Relaxed structures: CaHfAs2

In strained CaHfAs2, one Hf atom in 7 was replaced by Sc, Zr or W. All runs used one cell of 28 atoms, in which the atoms and the lattice normal to the strained plane relaxed.

Sc substituting for Hf in CaHfAs2 (R-3m), under -0.5% of biaxial strain in the (0001) plane ({111} on the underlying cubic axes), 1 in 7, relaxed in PBEsol (VASP):
{"group": "R-3", "cell": {"a": 10.234, "c": 20.308}, "sites": [["As", "6c", 0, 0, 0.2586], ["As", "18f", 0.0472, 0.8096, 0.4083], ["As", "18f", 0.0484, 0.8076, 0.9247], ["Ca", "3b", 0, 0, 0.5], ["Ca", "18f", 0.0482, 0.8106, 0.1663], ["Hf", "18f", 0.049, 0.8094, 0.6667], ["Sc", "3a", 0, 0, 0]]}

Zr substituting for Hf in CaHfAs2 (R-3m), under -0.5% of biaxial strain in the (0001) plane ({111} on the underlying cubic axes), 1 in 7, relaxed in PBEsol (VASP):
{"group": "R-3", "cell": {"a": 10.234, "c": 20.275}, "sites": [["As", "6c", 0, 0, 0.2582], ["As", "18f", 0.0474, 0.8094, 0.4085], ["As", "18f", 0.0483, 0.8083, 0.9245], ["Ca", "3b", 0, 0, 0.5], ["Ca", "18f", 0.0484, 0.8105, 0.1664], ["Hf", "18f", 0.0476, 0.8095, 0.6666], ["Zr", "3a", 0, 0, 0]]}

W substituting for Hf in CaHfAs2 (R-3m), under -0.5% of biaxial strain in the (0001) plane ({111} on the underlying cubic axes), 1 in 7, relaxed in PBEsol (VASP):
{"group": "R-3", "cell": {"a": 10.234, "c": 20.139}, "sites": [["As", "6c", 0, 0, 0.2582], ["As", "18f", 0.0447, 0.8158, 0.9259], ["As", "18f", 0.0475, 0.8092, 0.4084], ["Ca", "3b", 0, 0, 0.5], ["Ca", "18f", 0.0445, 0.8056, 0.1683], ["Hf", "18f", 0.0505, 0.8098, 0.6666], ["W", "3a", 0, 0, 0]]}
